Relaxed structures: K3ClBr2

Hydrostatic pressure was applied to K3ClBr2. The atoms and the lattice relaxed at each pressure.

K3ClBr2 (P-3m1), relaxed in r2SCAN (our DFT code):
{"group": "P-3m1", "cell": {"a": 4.597, "c": 11.27}, "sites": [["Br", "2d", "1/3", "2/3", 0.8278], ["Cl", "1b", 0, 0, 0.5], ["K", "1a", 0, 0, 0], ["K", "2d", "1/3", "2/3", 0.3441]]}

K3ClBr2 (P-3m1), relaxed in r2SCAN+D4 (our DFT code):
{"group": "P-3m1", "cell": {"a": 4.578, "c": 11.222}, "sites": [["Br", "2d", "1/3", "2/3", 0.8278], ["Cl", "1b", 0, 0, 0.5], ["K", "1a", 0, 0, 0], ["K", "2d", "1/3", "2/3", 0.3442]]}

K3ClBr2 (P-3m1), relaxed in optB88-vdW (CP2K):
{"group": "P-3m1", "cell": {"a": 4.58, "c": 11.237}, "sites": [["Br", "2d", "1/3", "2/3", 0.8277], ["Cl", "1b", 0, 0, 0.5], ["K", "1a", 0, 0, 0], ["K", "2d", "1/3", "2/3", 0.3446]]}

K3ClBr2 (P-3m1), at 0.5 GPa, relaxed in r2SCAN (our DFT code):
{"group": "P-3m1", "cell": {"a": 4.555, "c": 11.165}, "sites": [["Br", "2d", "1/3", "2/3", 0.8277], ["Cl", "1b", 0, 0, 0.5], ["K", "1a", 0, 0, 0], ["K", "2d", "1/3", "2/3", 0.3443]]}

K3ClBr2 (P-3m1), at 0.5 GPa, relaxed in PBEsol (our DFT code):
{"group": "P-3m1", "cell": {"a": 4.512, "c": 11.076}, "sites": [["Br", "2d", "1/3", "2/3", 0.8279], ["Cl", "1b", 0, 0, 0.5], ["K", "1a", 0, 0, 0], ["K", "2d", "1/3", "2/3", 0.3442]]}

K3ClBr2 (P-3m1), at 0.5 GPa, relaxed in r2SCAN+D4 (our DFT code):
{"group": "P-3m1", "cell": {"a": 4.537, "c": 11.122}, "sites": [["Br", "2d", "1/3", "2/3", 0.8277], ["Cl", "1b", 0, 0, 0.5], ["K", "1a", 0, 0, 0], ["K", "2d", "1/3", "2/3", 0.3444]]}

K3ClBr2 (P-3m1), at 0.5 GPa, relaxed in optB88-vdW (CP2K):
{"group": "P-3m1", "cell": {"a": 4.54, "c": 11.138}, "sites": [["Br", "2d", "1/3", "2/3", 0.8274], ["Cl", "1b", 0, 0, 0.5], ["K", "1a", 0, 0, 0], ["K", "2d", "1/3", "2/3", 0.345]]}

K3ClBr2 (P-3m1), at 1 GPa, relaxed in r2SCAN (our DFT code):
{"group": "P-3m1", "cell": {"a": 4.518, "c": 11.073}, "sites": [["Br", "2d", "1/3", "2/3", 0.8277], ["Cl", "1b", 0, 0, 0.5], ["K", "1a", 0, 0, 0], ["K", "2d", "1/3", "2/3", 0.3445]]}

K3ClBr2 (P-3m1), at 1 GPa, relaxed in PBEsol (our DFT code):
{"group": "P-3m1", "cell": {"a": 4.475, "c": 10.984}, "sites": [["Br", "2d", "1/3", "2/3", 0.8278], ["Cl", "1b", 0, 0, 0.5], ["K", "1a", 0, 0, 0], ["K", "2d", "1/3", "2/3", 0.3444]]}

K3ClBr2 (P-3m1), at 1 GPa, relaxed in r2SCAN+D4 (our DFT code):
{"group": "P-3m1", "cell": {"a": 4.502, "c": 11.033}, "sites": [["Br", "2d", "1/3", "2/3", 0.8276], ["Cl", "1b", 0, 0, 0.5], ["K", "1a", 0, 0, 0], ["K", "2d", "1/3", "2/3", 0.3446]]}

K3ClBr2 (P-3m1), at 1 GPa, relaxed in optB88-vdW (CP2K):
{"group": "P-3m1", "cell": {"a": 4.505, "c": 11.05}, "sites": [["Br", "2d", "1/3", "2/3", 0.8274], ["Cl", "1b", 0, 0, 0.5], ["K", "1a", 0, 0, 0], ["K", "2d", "1/3", "2/3", 0.3451]]}

K3ClBr2 (P-3m1), at 1.5 GPa, relaxed in r2SCAN (our DFT code):
{"group": "P-3m1", "cell": {"a": 4.486, "c": 10.991}, "sites": [["Br", "2d", "1/3", "2/3", 0.8276], ["Cl", "1b", 0, 0, 0.5], ["K", "1a", 0, 0, 0], ["K", "2d", "1/3", "2/3", 0.3447]]}

K3ClBr2 (P-3m1), at 1.5 GPa, relaxed in PBEsol (our DFT code):
{"group": "P-3m1", "cell": {"a": 4.441, "c": 10.901}, "sites": [["Br", "2d", "1/3", "2/3", 0.8277], ["Cl", "1b", 0, 0, 0.5], ["K", "1a", 0, 0, 0], ["K", "2d", "1/3", "2/3", 0.3445]]}

K3ClBr2 (P-3m1), at 1.5 GPa, relaxed in r2SCAN+D4 (our DFT code):
{"group": "P-3m1", "cell": {"a": 4.471, "c": 10.953}, "sites": [["Br", "2d", "1/3", "2/3", 0.8276], ["Cl", "1b", 0, 0, 0.5], ["K", "1a", 0, 0, 0], ["K", "2d", "1/3", "2/3", 0.3447]]}

K3ClBr2 (P-3m1), at 1.5 GPa, relaxed in optB88-vdW (CP2K):
{"group": "P-3m1", "cell": {"a": 4.474, "c": 10.972}, "sites": [["Br", "2d", "1/3", "2/3", 0.8275], ["Cl", "1b", 0, 0, 0.5], ["K", "1a", 0, 0, 0], ["K", "2d", "1/3", "2/3", 0.3452]]}

K3ClBr2 (P-3m1), at 2 GPa, relaxed in r2SCAN (our DFT code):
{"group": "P-3m1", "cell": {"a": 4.456, "c": 10.917}, "sites": [["Br", "2d", "1/3", "2/3", 0.8275], ["Cl", "1b", 0, 0, 0.5], ["K", "1a", 0, 0, 0], ["K", "2d", "1/3", "2/3", 0.3448]]}

K3ClBr2 (P-3m1), at 2 GPa, relaxed in PBEsol (our DFT code):
{"group": "P-3m1", "cell": {"a": 4.412, "c": 10.827}, "sites": [["Br", "2d", "1/3", "2/3", 0.8276], ["Cl", "1b", 0, 0, 0.5], ["K", "1a", 0, 0, 0], ["K", "2d", "1/3", "2/3", 0.3447]]}

K3ClBr2 (P-3m1), at 2 GPa, relaxed in r2SCAN+D4 (our DFT code):
{"group": "P-3m1", "cell": {"a": 4.442, "c": 10.881}, "sites": [["Br", "2d", "1/3", "2/3", 0.8275], ["Cl", "1b", 0, 0, 0.5], ["K", "1a", 0, 0, 0], ["K", "2d", "1/3", "2/3", 0.3449]]}

K3ClBr2 (P-3m1), at 2 GPa, relaxed in optB88-vdW (CP2K):
{"group": "P-3m1", "cell": {"a": 4.445, "c": 10.901}, "sites": [["Br", "2d", "1/3", "2/3", 0.8274], ["Cl", "1b", 0, 0, 0.5], ["K", "1a", 0, 0, 0], ["K", "2d", "1/3", "2/3", 0.3454]]}
